Relaxed structures: Fe3Al

In Fe3Al, one Fe atom in 24 (next to 8 Fe) was replaced by Ta, Re or Ir. All runs used one cell of 32 atoms, in which the atoms and the lattice relaxed.

Ta substituting for Fe (next to 8 Fe) in Fe3Al (Fm-3m), 1 in 24, spin-polarized, relaxed in r2SCAN:
{"group": "Fm-3m", "cell": {"a": 11.62}, "sites": [["Al", "8c", 0.25, 0.25, 0.25], ["Al", "24e", 0, 0, 0.249], ["Fe", "4b", 0, 0, 0.5], ["Fe", "24d", 0, 0.25, 0.25], ["Fe", "32f", 0.1246, 0.1246, 0.3754], ["Fe", "32f", 0.1275, 0.1275, 0.1275], ["Ta", "4a", 0, 0, 0]]}

Ta substituting for Fe (next to 8 Fe) in Fe3Al (Fm-3m), 1 in 24, spin-polarized, relaxed in PBEsol:
{"group": "Fm-3m", "cell": {"a": 11.362}, "sites": [["Al", "8c", 0.25, 0.25, 0.25], ["Al", "24e", 0, 0, 0.2517], ["Fe", "4b", 0, 0, 0.5], ["Fe", "24d", 0, 0.25, 0.25], ["Fe", "32f", 0.1254, 0.1254, 0.3746], ["Fe", "32f", 0.1275, 0.1275, 0.1275], ["Ta", "4a", 0, 0, 0]]}

Re substituting for Fe (next to 8 Fe) in Fe3Al (Fm-3m), 1 in 24, spin-polarized, relaxed in r2SCAN:
{"group": "Fm-3m", "cell": {"a": 11.606}, "sites": [["Al", "8c", 0.25, 0.25, 0.25], ["Al", "24e", 0, 0, 0.246], ["Fe", "4b", 0, 0, 0.5], ["Fe", "24d", 0, 0.25, 0.25], ["Fe", "32f", 0.1241, 0.1241, 0.3759], ["Fe", "32f", 0.1273, 0.1273, 0.1273], ["Re", "4a", 0, 0, 0]]}

Re substituting for Fe (next to 8 Fe) in Fe3Al (Fm-3m), 1 in 24, spin-polarized, relaxed in PBEsol:
{"group": "Fm-3m", "cell": {"a": 11.318}, "sites": [["Al", "8c", 0.25, 0.25, 0.25], ["Al", "24e", 0, 0, 0.2518], ["Fe", "4b", 0, 0, 0.5], ["Fe", "24d", 0, 0.25, 0.25], ["Fe", "32f", 0.1251, 0.1251, 0.3749], ["Fe", "32f", 0.1251, 0.1251, 0.1251], ["Re", "4a", 0, 0, 0]]}

Ir substituting for Fe (next to 8 Fe) in Fe3Al (Fm-3m), 1 in 24, spin-polarized, relaxed in r2SCAN:
{"group": "Fm-3m", "cell": {"a": 11.615}, "sites": [["Al", "8c", 0.25, 0.25, 0.25], ["Al", "24e", 0, 0, 0.2489], ["Fe", "4b", 0, 0, 0.5], ["Fe", "24d", 0, 0.25, 0.25], ["Fe", "32f", 0.1248, 0.1248, 0.3752], ["Fe", "32f", 0.1274, 0.1274, 0.1274], ["Ir", "4a", 0, 0, 0]]}

Ir substituting for Fe (next to 8 Fe) in Fe3Al (Fm-3m), 1 in 24, spin-polarized, relaxed in PBEsol:
{"group": "Fm-3m", "cell": {"a": 11.37}, "sites": [["Al", "8c", 0.25, 0.25, 0.25], ["Al", "24e", 0, 0, 0.2502], ["Fe", "4b", 0, 0, 0.5], ["Fe", "24d", 0, 0.25, 0.25], ["Fe", "32f", 0.1251, 0.1251, 0.3749], ["Fe", "32f", 0.1271, 0.1271, 0.1271], ["Ir", "4a", 0, 0, 0]]}
